Relaxed structures: AgAlSSe

In AgAlSSe, every Ag atom was replaced by Cu or Au. Each began in the structure of AgAlSSe, and the atoms and the lattice relaxed within its symmetry.

AgAlSSe (I212121), relaxed in r2SCAN (our DFT code):
{"group": "I2_12_12_1", "cell": {"a": 5.763, "b": 5.959, "c": 10.631}, "sites": [["Ag", "4c", 0, 0.25, 0.6069], ["Al", "4c", 0, 0.25, 0.1213], ["S", "4b", 0.25, 0.4486, 0], ["Se", "4a", 0.2199, 0, 0.25]]}

AgAlSSe (I212121), relaxed in optB88-vdW (VASP):
{"group": "I2_12_12_1", "cell": {"a": 5.777, "b": 5.985, "c": 10.708}, "sites": [["Ag", "4c", 0, 0.25, 0.6068], ["Al", "4c", 0, 0.25, 0.1214], ["S", "4b", 0.25, 0.4492, 0], ["Se", "4a", 0.2222, 0, 0.25]]}

AgAlSSe (I212121), relaxed in SG4 (VASP):
{"group": "I2_12_12_1", "cell": {"a": 5.676, "b": 5.859, "c": 10.658}, "sites": [["Ag", "4c", 0, 0.25, 0.6051], ["Al", "4c", 0, 0.25, 0.1218], ["S", "4b", 0.25, 0.4545, 0], ["Se", "4a", 0.2284, 0, 0.25]]}

CuAlSSe (I212121), relaxed in r2SCAN (our DFT code):
{"group": "I2_12_12_1", "cell": {"a": 5.434, "b": 5.445, "c": 10.769}, "sites": [["Al", "4c", 0, 0.25, 0.1203], ["Cu", "4c", 0, 0.25, 0.6105], ["S", "4b", 0.25, 0.4886, 0], ["Se", "4a", 0.2477, 0, 0.75]]}

CuAlSSe (I212121), relaxed in PBEsol (our DFT code):
{"group": "I2_12_12_1", "cell": {"a": 5.394, "b": 5.403, "c": 10.754}, "sites": [["Al", "4c", 0, 0.25, 0.6298], ["Cu", "4c", 0, 0.25, 0.1395], ["S", "4a", 0.2441, 0.5, 0.75], ["Se", "4b", 0.25, 0.0075, 0]]}

CuAlSSe (I212121), relaxed in optB88-vdW (VASP):
{"group": "I2_12_12_1", "cell": {"a": 5.476, "b": 5.494, "c": 10.847}, "sites": [["Al", "4c", 0, 0.25, 0.1204], ["Cu", "4c", 0, 0.25, 0.6101], ["S", "4b", 0.25, 0.487, 0], ["Se", "4a", 0.2475, 0, 0.75]]}

CuAlSSe (I212121), relaxed in SG4 (VASP):
{"group": "I2_12_12_1", "cell": {"a": 5.394, "b": 5.397, "c": 10.724}, "sites": [["Al", "4c", 0, 0.25, 0.6297], ["Cu", "4c", 0, 0.25, 0.1403], ["S", "4a", 0.2424, 0.5, 0.75], ["Se", "4b", 0.25, 0.0075, 0]]}

AuAlSSe (I212121), unstable to distortion according to a learned potential, relaxed in PBEsol (our DFT code):
{"group": "I2_12_12_1", "cell": {"a": 5.626, "b": 5.715, "c": 10.944}, "sites": [["Al", "4c", 0, 0.25, 0.1243], ["Au", "4c", 0, 0.25, 0.5971], ["S", "4b", 0.25, 0.4577, 0], ["Se", "4a", 0.2367, 0, 0.25]]}

AuAlSSe (I212121), unstable to distortion according to a learned potential, relaxed in SG4 (VASP):
{"group": "I2_12_12_1", "cell": {"a": 5.588, "b": 5.734, "c": 10.896}, "sites": [["Al", "4c", 0, 0.25, 0.1267], ["Au", "4c", 0, 0.25, 0.5899], ["S", "4b", 0.25, 0.453, 0], ["Se", "4a", 0.2412, 0, 0.25]]}

AuAlSSe (I212121), unstable to distortion according to a learned potential, relaxed in HSE06 (VASP):
{"group": "I2_12_12_1", "cell": {"a": 5.691, "b": 5.785, "c": 10.898}, "sites": [["Al", "4c", 0, 0.25, 0.1218], ["Au", "4c", 0, 0.25, 0.6046], ["S", "4b", 0.25, 0.4549, 0], ["Se", "4a", 0.2256, 0, 0.25]]}

AuAlSSe (I212121), held on the lattice of AgAlSSe, relaxed in r2SCAN (our DFT code):
{"group": "I2_12_12_1", "cell": {"a": 5.763, "b": 5.96, "c": 10.631}, "sites": [["Al", "4c", 0, 0.25, 0.1273], ["Au", "4c", 0, 0.25, 0.5833], ["S", "4b", 0.25, 0.4486, 0], ["Se", "4a", 0.2307, 0, 0.25]]}

AuAlSSe (I212121), held on the lattice of AgAlSSe, relaxed in PBEsol (our DFT code):
{"group": "I2_12_12_1", "cell": {"a": 5.681, "b": 5.84, "c": 10.734}, "sites": [["Al", "4c", 0, 0.25, 0.124], ["Au", "4c", 0, 0.25, 0.5972], ["S", "4b", 0.25, 0.4585, 0], ["Se", "4a", 0.2352, 0, 0.25]]}

AuAlSSe (I212121), held on the lattice of AgAlSSe, relaxed in SG4 (VASP):
{"group": "I2_12_12_1", "cell": {"a": 5.677, "b": 5.859, "c": 10.658}, "sites": [["Al", "4c", 0, 0.25, 0.1257], ["Au", "4c", 0, 0.25, 0.5912], ["S", "4b", 0.25, 0.4554, 0], ["Se", "4a", 0.2379, 0, 0.25]]}

AuAlSSe (I212121), held on the lattice of AgAlSSe, relaxed in HSE06 (VASP):
{"group": "I2_12_12_1", "cell": {"a": 5.794, "b": 5.95, "c": 10.663}, "sites": [["Al", "4c", 0, 0.25, 0.1199], ["Au", "4c", 0, 0.25, 0.6112], ["S", "4b", 0.25, 0.4552, 0], ["Se", "4a", 0.2214, 0, 0.25]]}
